Relaxed structures: VGa4

In VGa4, a fraction x of the Ga atoms was replaced by In. Every composition used one cell of 5 atoms with 4 of these sites, and the atoms and the lattice relaxed.

VGa4 (Im-3m), spin-polarized, relaxed in r2SCAN (VASP):
{"group": "Im-3m", "cell": {"a": 5.757}, "sites": [["Ga", "8c", 0.25, 0.25, 0.25], ["V", "2a", 0, 0, 0]]}

VGa4 (Im-3m), spin-polarized, relaxed in PBEsol (VASP):
{"group": "Im-3m", "cell": {"a": 5.723}, "sites": [["Ga", "8c", 0.25, 0.25, 0.25], ["V", "2a", 0, 0, 0]]}

VInGa3 (R-3m), spin-polarized, relaxed in PBEsol (VASP):
{"group": "R-3m", "cell": {"a": 8.059, "c": 5.362}, "sites": [["Ga", "9d", 0, 0.5, 0.5], ["In", "3b", 0, 0, 0.5], ["V", "3a", 0, 0, 0]]}

VIn2Ga2 (Fmmm), spin-polarized, relaxed in PBEsol (VASP):
{"group": "Fmmm", "cell": {"a": 6.057, "b": 7.98, "c": 8.903}, "sites": [["Ga", "8e", 0.25, 0.25, 0], ["In", "8d", 0.25, 0, 0.25], ["V", "4a", 0, 0, 0]]}

VIn3Ga (R-3m), spin-polarized, relaxed in PBEsol (VASP):
{"group": "R-3m", "cell": {"a": 8.904, "c": 5.029}, "sites": [["Ga", "3b", 0, 0, 0.5], ["In", "9d", 0, 0.5, 0.5], ["V", "3a", 0, 0, 0]]}

VIn4 (Im-3m), spin-polarized, relaxed in PBEsol (VASP):
{"group": "Im-3m", "cell": {"a": 6.263}, "sites": [["In", "8c", 0.25, 0.25, 0.25], ["V", "2a", 0, 0, 0]]}
